Crystal record: Cs4BiTaCl12 (R-3m)

This crystal was built from Cs4BiNbI12 (R-3m; itself made from Cs2SnI6 by substitution) by replacing I by Br, then replacing Br by Cl, then replacing Nb by Ta.

Method
PBE: plane-wave DFT (VASP), gave the structure
HSE06: hybrid DFT (our DFT code), at the PBE geometry

Computing times, on virtual CPUs of a shared Intel Xeon (Granite Rapids) server
Method | k-points | One run
PBE (VASP) | 5×5×5 | not given
r2SCAN (our DFT code) | 5×5×5 | 2.1 min on 2 CPUs
HSE06 (our DFT code) | 3×3×3 | 11 min on 6 CPUs
One run is the wall time to compute the 18-atom cell from scratch, at fixed geometry with those k-points, plus any analysis of its bands, orbitals and charges, which differs between methods.

Spin-orbit coupling is left out of the properties listed below, though the crystal holds Bi.

Structure
The crystal is trigonal (R-3m). Its primitive cell in extended XYZ format, in Å:
18
Lattice="-3.8776 6.7161 0 3.8776 6.7161 0 -3.8776 -2.2387 -12.7886" pbc="T T T"
Ta 0 0 0
Cl -1.682 5.448 -11.422
Cl -1.903 7.856 -8.024
Cl -6.073 5.448 -11.422
Cl -1.975 1.14 -8.024
Cl -3.878 4.436 -8.024
Cl -3.878 9.251 -11.422
Cl -1.903 10.054 -4.765
Cl 2.196 5.745 -1.367
Cl -1.975 3.337 -4.765
Cl -2.196 5.745 -1.367
Cl 0 1.942 -1.367
Cl 0 6.757 -4.765
Cs -3.878 2.239 -10.701
Cs 0 4.477 -7.528
Cs -3.878 6.716 -5.26
Cs 0 8.955 -2.088
Bi -3.878 2.239 -6.394

Properties
Property | Method and value
Band gap (eV) | PBE gives 1.13, HSE06 gives 1.98
Formation energy (eV/atom) | PBE gives −1.651
Volume per atom (Å³) | PBE gives 37.00

In PBE the gap is nearly direct; the valence edge is mainly Cl p; the conduction edge is mainly Ta d. Local-orbital WC in the program SIESTA disagrees on the volume per atom, giving 29.78 Å³. PBE+D3(BJ) in our DFT code disagrees on the volume per atom, giving 32.74 Å³.

Stability
At 0 K, the machine-learned potential MACE-MPA-0 finds it unstable, with imaginary vibration at the zone centre (down to 27i cm⁻¹).